Relaxed structures: NbMoS2Se2

In NbMoS2Se2, one Mo atom in 4 was replaced by V, Cr or Sb. All runs used one cell of 24 atoms, in which the atoms and the lattice relaxed.

NbMoS2Se2 (P-6m2), relaxed in r2SCAN+rVV10 (VASP):
{"group": "P-6m2", "cell": {"a": 3.325, "c": 12.605}, "sites": [["Mo", "1c", "1/3", "2/3", 0], ["Nb", "1f", "2/3", "1/3", 0.5], ["S", "2h", "1/3", "2/3", 0.3765], ["Se", "2i", "2/3", "1/3", 0.131]]}

V substituting for Mo in NbMoS2Se2 (P-6m2), 1 in 4, relaxed in r2SCAN+rVV10 (VASP):
{"group": "P-6m2", "cell": {"a": 6.661, "c": 12.568}, "sites": [["Mo", "3j", 0.0018, 0.5009, 0], ["Nb", "1d", "1/3", "2/3", 0.5], ["Nb", "3k", 0.3224, 0.1612, 0.5], ["S", "2g", 0, 0, 0.3729], ["S", "6n", 0.5011, 0.0023, 0.3776], ["Se", "2h", "1/3", "2/3", 0.1321], ["Se", "6n", 0.3276, 0.1638, 0.1285], ["V", "1a", 0, 0, 0]]}

V substituting for Mo in NbMoS2Se2 (P-6m2), 1 in 4, relaxed in rev-vdW-DF2 (VASP):
{"group": "P-6m2", "cell": {"a": 6.632, "c": 12.467}, "sites": [["Mo", "3j", 0.0022, 0.5011, 0], ["Nb", "1d", "1/3", "2/3", 0.5], ["Nb", "3k", 0.3319, 0.166, 0.5], ["S", "2g", 0, 0, 0.3738], ["S", "6n", 0.5002, 0.0004, 0.3742], ["Se", "2h", "1/3", "2/3", 0.1351], ["Se", "6n", 0.3275, 0.1637, 0.1313], ["V", "1a", 0, 0, 0]]}

Cr substituting for Mo in NbMoS2Se2 (P-6m2), 1 in 4, relaxed in r2SCAN+rVV10 (VASP):
{"group": "P-6m2", "cell": {"a": 6.631, "c": 12.563}, "sites": [["Cr", "1a", 0, 0, 0], ["Mo", "3j", 0.0016, 0.5008, 0], ["Nb", "1d", "1/3", "2/3", 0.5], ["Nb", "3k", 0.3432, 0.1716, 0.5], ["S", "2g", 0, 0, 0.379], ["S", "6n", 0.0022, 0.5011, 0.3749], ["Se", "2h", "1/3", "2/3", 0.1323], ["Se", "6n", 0.3235, 0.1617, 0.1279]]}

Cr substituting for Mo in NbMoS2Se2 (P-6m2), 1 in 4, relaxed in rev-vdW-DF2 (VASP):
{"group": "P-6m2", "cell": {"a": 6.608, "c": 12.458}, "sites": [["Cr", "1a", 0, 0, 0], ["Mo", "3j", 0.0021, 0.5011, 0], ["Nb", "1d", "1/3", "2/3", 0.5], ["Nb", "3k", 0.3354, 0.1677, 0.5], ["S", "2g", 0, 0, 0.3745], ["S", "6n", 0.0003, 0.5001, 0.3734], ["Se", "2h", "1/3", "2/3", 0.1352], ["Se", "6n", 0.3236, 0.1618, 0.1305]]}

Sb substituting for Mo in NbMoS2Se2 (P-6m2), 1 in 4, relaxed in r2SCAN+rVV10 (VASP):
{"group": "P-6m2", "cell": {"a": 6.811, "c": 12.468}, "sites": [["Mo", "3j", 0.5035, 0.0069, 0], ["Nb", "1d", "1/3", "2/3", 0.5], ["Nb", "3k", 0.3222, 0.1611, 0.5], ["S", "2g", 0, 0, 0.3735], ["S", "6n", 0.5011, 0.0022, 0.3785], ["Sb", "1a", 0, 0, 0], ["Se", "2h", "1/3", "2/3", 0.1284], ["Se", "6n", 0.3532, 0.1766, 0.1351]]}

Sb substituting for Mo in NbMoS2Se2 (P-6m2), 1 in 4, relaxed in rev-vdW-DF2 (VASP):
{"group": "P-6m2", "cell": {"a": 6.787, "c": 12.343}, "sites": [["Mo", "3j", 0.5036, 0.0073, 0], ["Nb", "1d", "1/3", "2/3", 0.5], ["Nb", "3k", 0.331, 0.1655, 0.5], ["S", "2g", 0, 0, 0.3743], ["S", "6n", 0.5001, 0.0002, 0.3754], ["Sb", "1a", 0, 0, 0], ["Se", "2h", "1/3", "2/3", 0.131], ["Se", "6n", 0.3558, 0.1779, 0.1394]]}
